Relaxed structures: Au3Sn2Sb2

In Au3Sn2Sb2, a fraction x of the Au atoms was replaced by Ag. Every composition used one cell of 14 atoms with 6 of these sites, and the atoms and the lattice relaxed.

Ag3Au3Sn4Sb4 (P-1), relaxed in PBEsol (GPAW) (doubtful):
{"group": "P-1", "cell": {"a": 6.774, "b": 6.805, "c": 8.165, "alpha": 106.68, "beta": 105.47, "gamma": 101.85}, "sites": [["Ag", "1a", 0, 0, 0], ["Ag", "2i", 0.2378, 0.7736, 0.5323], ["Au", "1h", 0.5, 0.5, 0.5], ["Au", "2i", 0.2553, 0.7222, 0.968], ["Sb", "2i", 0.1922, 0.3951, 0.6555], ["Sb", "2i", 0.3161, 0.1033, 0.8497], ["Sn", "2i", 0.1982, 0.4627, 0.1708], ["Sn", "2i", 0.3065, 0.0315, 0.328]]}

Ag3Au3Sn4Sb4 (P-1), relaxed in r2SCAN (VASP):
{"group": "P-1", "cell": {"a": 6.788, "b": 6.862, "c": 8.419, "alpha": 107.0, "beta": 105.57, "gamma": 101.95}, "sites": [["Ag", "1a", 0, 0, 0], ["Ag", "2i", 0.2223, 0.7698, 0.5149], ["Au", "1h", 0.5, 0.5, 0.5], ["Au", "2i", 0.2683, 0.7252, 0.9844], ["Sb", "2i", 0.2101, 0.4094, 0.6744], ["Sb", "2i", 0.3029, 0.0895, 0.8335], ["Sn", "2i", 0.1864, 0.4636, 0.1761], ["Sn", "2i", 0.32, 0.0341, 0.3243]]}
